Relaxed structures: Ba2AuCu

Films of Ba2AuCu were cut with (010) or (110) faces. Each has the bulk's composition, and bare surfaces. Indices refer to the conventional cell of the ordered crystal (Amm2). The in-plane lattice was held at the bulk's, and all atoms relaxed.

The (010) surface of Ba2AuCu (Amm2), 9.1 Å film, relaxed in r2SCAN:
16
Lattice="12.368 0 0 0 4.6531 0 0 0 19.8028" pbc="T T F"
Ba 6.429 0 6.374
Ba 2.454 2.327 6.395
Cu 10.135 0 6.808
Au 11.417 2.327 6.839
Cu 3.761 0 8.37
Au 5.164 2.327 8.354
Ba 9.025 2.327 8.909
Ba 12.309 0 9.027
Ba 6.125 0 10.776
Ba 2.841 2.327 10.894
Cu 9.945 0 11.433
Au 11.348 2.327 11.449
Cu 3.951 0 12.995
Au 5.233 2.327 12.963
Ba 0.245 0 13.429
Ba 8.638 2.327 13.408

The (110) surface of Ba2AuCu (Amm2), 9.7 Å film, relaxed in r2SCAN:
24
Lattice="12.368 0 0 0 6.5559 0 0 0 21.0681" pbc="T T F"
Ba 8.94 4.992 6.429
Ba 6.205 1.703 6.459
Cu 9.69 1.614 6.828
Au 5.508 4.914 6.773
Ba 12.342 3.201 7.996
Ba 2.796 6.47 7.951
Cu 3.903 3.251 8.129
Au 11.311 6.501 8.103
Au 5.226 1.555 9.733
Cu 9.973 4.832 9.729
Ba 8.904 1.6 9.828
Ba 6.242 4.875 9.851
Ba 2.72 3.17 11.24
Ba 0.058 6.451 11.217
Au 11.41 3.216 11.335
Cu 3.789 6.495 11.339
Cu 10.087 1.519 12.939
Au 5.127 4.826 12.965
Ba 6.158 1.57 13.072
Ba 8.98 4.857 13.117
Cu 3.506 3.157 14.24
Au 11.692 6.413 14.295
Ba 0.021 3.068 14.61
Ba 2.756 6.335 14.639

The (110) surface of Ba2AuCu (Amm2), 9.7 Å film, relaxed in PBEsol:
24
Lattice="12.0923 0 0 0 6.4423 0 0 0 21.0681" pbc="T T F"
Ba 6.065 1.692 6.534
Ba 8.743 4.923 6.503
Au 5.376 4.864 6.821
Cu 9.475 1.633 6.878
Ba 2.716 6.39 8.023
Ba 12.088 3.18 8.065
Au 11.091 6.41 8.134
Cu 3.789 3.22 8.173
Au 5.116 1.526 9.741
Cu 9.74 4.755 9.731
Ba 8.702 1.563 9.823
Ba 6.111 4.781 9.848
Ba 2.655 3.125 11.245
Ba 0.065 6.35 11.22
Au 11.162 3.162 11.327
Cu 3.694 6.376 11.337
Cu 9.835 1.468 12.895
Au 5.045 4.72 12.934
Ba 6.042 1.509 13.004
Ba 8.762 4.741 13.045
Cu 3.429 3.055 14.19
Au 11.423 6.267 14.247
Ba 0.019 2.996 14.534
Ba 2.697 6.207 14.565
